Relaxed structures: Na5NiSO2

One point defect at a time was put into Na5NiSO2: Ni vacancy; N interstitial. The perfect cell has 36 atoms. Its lattice was held, and the atoms relaxed.

Na5NiSO2 (P4/mmm), spin-polarized, relaxed in PBEsol (VASP):
{"group": "P4/mmm", "cell": {"a": 4.555, "c": 7.993}, "sites": [["Na", "1b", 0, 0, 0.5], ["Na", "4i", 0, 0.5, 0.2527], ["Ni", "1a", 0, 0, 0], ["O", "2g", 0, 0, 0.2188], ["S", "1d", 0.5, 0.5, 0.5]]}

A neutral Ni vacancy in Na5NiSO2 (P4/mmm), 36-atom cell, spin-polarized, relaxed in PBEsol (VASP):
{"group": "I4/mmm", "cell": {"a": 9.11, "c": 15.986}, "sites": [["Na", "4d", 0, 0.5, 0.25], ["Na", "4e", 0, 0, 0.2487], ["Na", "16n", 0, 0.2397, 0.1226], ["Na", "16n", 0, 0.2506, 0.3681], ["Ni", "2b", 0, 0, 0.5], ["Ni", "4c", 0, 0.5, 0], ["O", "4e", 0, 0, 0.1132], ["O", "4e", 0, 0, 0.3917], ["O", "8g", 0, 0.5, 0.108], ["S", "8f", 0.25, 0.25, 0.25]]}

A neutral N interstitial in Na5NiSO2 (P4/mmm), 36-atom cell, spin-polarized, relaxed in PBEsol (VASP):
37
Lattice="0 9.1096 0 -9.1096 0 0 4.5548 4.5548 7.9932" pbc="T T T"
Ni -0.023 9.07 0.004
Na 0.807 2.259 1.497
O -4.507 4.631 1.726
O 0.055 4.565 1.731
O -4.466 9.134 1.678
O 0.022 9.135 1.742
Na -2.245 9.57 1.758
Na -4.816 2.341 2.008
Na -2.228 4.425 2.013
Na -4.356 6.904 2.049
Na -6.791 4.808 2.064
Na -0.104 6.86 2.213
Na -6.775 9.01 2.188
S 2.27 2.322 3.989
S -2.361 2.374 3.993
Na -0.027 4.131 3.98
Na -4.512 4.525 3.993
S -6.797 6.81 3.993
S -2.309 6.853 3.997
Na -4.118 9.15 4.006
Na -0.314 9.437 3.993
Na 0.113 6.789 5.799
Na 2.263 9.227 5.773
Na 2.219 4.369 5.937
Na -4.795 6.804 5.922
Na -2.327 4.829 5.978
Na -4.412 11.351 5.973
O -0.012 9.101 6.244
Na -0.447 11.368 6.228
O -4.618 4.52 6.26
O -0.011 4.479 6.308
O -4.551 9.068 6.255
Na -2.246 8.316 6.49
Ni -0.451 5.019 7.99
N -1.661 6.229 7.99
Ni 0.053 9.146 7.983
Ni 4.545 9.133 7.99
